Relaxed structures: MoReS4

One point defect at a time was put into a sheet of MoReS4: S vacancy (next to 2 Mo and 1 Re); S vacancy (next to 1 Mo and 2 Re); Re vacancy. The perfect cell has 36 atoms. Its lattice was held, and the atoms relaxed.

A neutral S vacancy (next to 2 Mo and 1 Re) in a sheet of MoReS4, 36-atom cell, relaxed in LDA:
35
Lattice="-5.4127 9.1842 0 -5.4127 -9.1842 0 0 0 16.2758" pbc="T T F"
S -4.562 -7.657 6.481
S -4.529 -1.536 6.492
S -4.529 1.536 6.492
S -4.562 7.657 6.481
S -7.208 -6.088 6.618
S -7.22 -3.04 6.604
S -7.29 0 6.555
S -1.859 0 6.641
S -7.22 3.04 6.604
S -7.208 6.088 6.618
S -4.401 -4.565 6.677
S -4.401 4.565 6.677
Re -9.116 0 8.03
Mo -6.252 -7.632 8.149
Re -9.049 -2.9 8.13
Mo -6.246 -1.431 8.092
Re -3.76 0 8.122
Mo -6.246 1.431 8.092
Re -9.049 2.9 8.13
Mo -6.252 7.632 8.149
Mo -6.269 -4.562 8.16
Re -3.595 -2.883 8.162
Re -3.595 2.883 8.162
Mo -6.269 4.562 8.16
S -4.383 -4.584 9.625
S -1.878 0 9.643
S -4.383 4.584 9.625
S -7.2 -6.098 9.714
S -7.213 -2.949 9.655
S -9.868 -1.441 9.736
S -9.868 1.441 9.736
S -7.213 2.949 9.655
S -7.2 6.098 9.714
S -4.579 -1.456 9.788
S -4.579 1.456 9.788

A neutral S vacancy (next to 1 Mo and 2 Re) in a sheet of MoReS4, 36-atom cell, relaxed in LDA:
35
Lattice="-5.4127 9.1842 0 -5.4127 -9.1842 0 0 0 16.2758" pbc="T T F"
S -7.202 -0.04 6.495
S -1.808 -0.002 6.53
S -9.921 1.531 6.54
S -7.202 3.102 6.495
S -1.808 3.063 6.53
S -4.49 -4.622 6.629
S -7.222 -3.054 6.584
S -1.809 -3.068 6.584
S -9.903 -1.501 6.629
S -4.529 -1.533 6.636
S -4.529 4.595 6.636
S -4.499 1.531 6.687
Mo -6.309 -7.653 8.063
Mo -6.365 -4.623 8.146
Mo -0.952 -1.5 8.146
Re -8.902 0.11 8.078
Mo -6.468 1.531 8.113
Re -8.902 2.951 8.078
Re -8.981 -3.061 8.157
Re -3.568 -3.061 8.157
Mo -6.374 -1.502 8.164
Re -3.49 -0.046 8.16
Re -3.49 3.107 8.16
Mo -6.374 4.564 8.164
S -4.479 -4.721 9.613
S -9.891 -1.402 9.613
S -4.529 1.531 9.608
S -7.139 -6.178 9.744
S -7.224 -3.06 9.73
S -1.812 -3.062 9.73
S -4.517 -1.535 9.701
S -1.726 0.055 9.744
S -4.517 4.596 9.701
S -7.29 0.036 9.775
S -7.29 3.025 9.775

A neutral Re vacancy in a sheet of MoReS4, 36-atom cell, relaxed in LDA:
35
Lattice="-5.4127 9.1842 0 -5.4127 -9.1842 0 0 0 16.2758" pbc="T T F"
S -4.505 -7.629 6.627
S -4.539 -4.565 6.587
S -1.828 -3.101 6.569
S -7.279 -2.993 6.596
S -4.455 -1.514 6.595
S -7.175 0 6.593
S -1.726 0 6.593
S -4.455 1.514 6.595
S -7.279 2.993 6.596
S -1.828 3.101 6.569
S -4.539 4.565 6.587
S -4.505 7.629 6.627
Mo -6.292 -7.584 8.137
Re -3.655 -6.083 8.137
Mo -6.354 -4.544 8.137
Re -3.593 -3.063 8.137
Mo -6.269 -1.5 8.137
Re -3.521 0 8.137
Mo -6.269 1.5 8.137
Re -3.593 3.063 8.137
Mo -6.354 4.544 8.137
Re -3.655 6.083 8.137
Mo -6.292 7.584 8.137
S -4.505 -7.629 9.647
S -4.505 7.629 9.647
S -4.539 -4.565 9.687
S -1.828 -3.101 9.705
S -7.279 -2.993 9.679
S -4.455 -1.514 9.679
S -7.175 0 9.682
S -1.726 0 9.681
S -4.455 1.514 9.679
S -7.279 2.993 9.679
S -1.828 3.101 9.705
S -4.539 4.565 9.687
